Relaxed structures: EuZnSbF

In EuZnSbF, every Eu atom was replaced by Yb or Pb. Each began in the structure of EuZnSbF, and the atoms and the lattice relaxed within its symmetry.

EuZnSbF (P4/nmm), spin-polarized, relaxed in r2SCAN (VASP):
{"group": "P4/nmm", "origin": 2, "cell": {"a": 4.275, "c": 9.264}, "sites": [["Eu", "2c", 0.25, 0.25, 0.6442], ["F", "2b", 0.25, 0.75, 0.5], ["Sb", "2c", 0.25, 0.25, 0.1824], ["Zn", "2a", 0.25, 0.75, 0]]}

YbZnSbF (P4/nmm), unstable to distortion according to a learned potential, relaxed in r2SCAN (VASP):
{"group": "P4/nmm", "origin": 2, "cell": {"a": 4.115, "c": 8.954}, "sites": [["F", "2b", 0.25, 0.75, 0.5], ["Sb", "2c", 0.25, 0.25, 0.1942], ["Yb", "2c", 0.25, 0.25, 0.6189], ["Zn", "2a", 0.25, 0.75, 0]]}

YbZnSbF (P4/nmm), held on the lattice of EuZnSbF, relaxed in PBEsol (VASP):
{"group": "P4/nmm", "origin": 2, "cell": {"a": 4.236, "c": 9.039}, "sites": [["F", "2b", 0.25, 0.75, 0.5], ["Sb", "2c", 0.25, 0.25, 0.1917], ["Yb", "2c", 0.25, 0.25, 0.6128], ["Zn", "2a", 0.25, 0.75, 0]]}

YbZnSbF (P4/nmm), held on the lattice of EuZnSbF, relaxed in r2SCAN (VASP):
{"group": "P4/nmm", "origin": 2, "cell": {"a": 4.275, "c": 9.259}, "sites": [["F", "2b", 0.25, 0.75, 0.5], ["Sb", "2c", 0.25, 0.25, 0.1882], ["Yb", "2c", 0.25, 0.25, 0.6112], ["Zn", "2a", 0.25, 0.75, 0]]}
